Orthorhombic BaMgPb from first principles

BaMgPb was built from BaCaPb (Pnma) by replacing Ca by Mg.

Method
We optimised the atoms and lattice with plane-wave r2SCAN in VASP, keeping the symmetry. For comparison we relaxed it with PBEsol (VASP) and the machine-learned potential PET-OMAD-S.

Computing times, on virtual CPUs of a shared Intel Xeon server
Method | k-points | One run
r2SCAN (VASP) | 3×5×3 | not given
r2SCAN (GPAW) | 3×5×3 | 36 min on 8 CPUs
PBEsol (VASP) | 3×5×3 | not given
MS0 (VASP) | 3×5×3 | not given
HSE06 (VASP) | 2×3×2 | not given
PET-OMAD-S | n/a | under 1 s on 1 CPU
One run is the wall time to compute the 12-atom cell from scratch, at fixed geometry with those k-points, plus any analysis of its bands, orbitals and charges, which differs between methods.

Structure
The crystal is orthorhombic (Pnma). Its primitive cell in extended XYZ format, in Å:
12
Lattice="0 0 8.6388 5.138 0 0 0 9.0347 0" pbc="T T T"
Mg 1.285 0.642 5.614
Mg 3.854 8.393 3.025
Mg 3.854 5.159 7.344
Mg 1.285 3.876 1.295
Ba 1.285 6.25 4.376
Ba 3.854 2.784 4.263
Ba 3.854 1.733 8.582
Ba 1.285 7.302 0.057
Pb 1.285 3.588 6.83
Pb 3.854 5.447 1.808
Pb 3.854 8.105 6.128
Pb 1.285 0.929 2.511

Properties
Method | Formation energy (eV/atom) | Volume per atom (Å³) | Bulk modulus (GPa)
r2SCAN | −0.623 | 33.42 | n/a
PBEsol | −0.521 | 32.29 | n/a
PET-OMAD-S | −0.498 | 32.39 | 28

It has no band gap in r2SCAN.

Stability
At 0 K, PET-OMAD-S finds no imaginary vibration in a supercell of 24 atoms.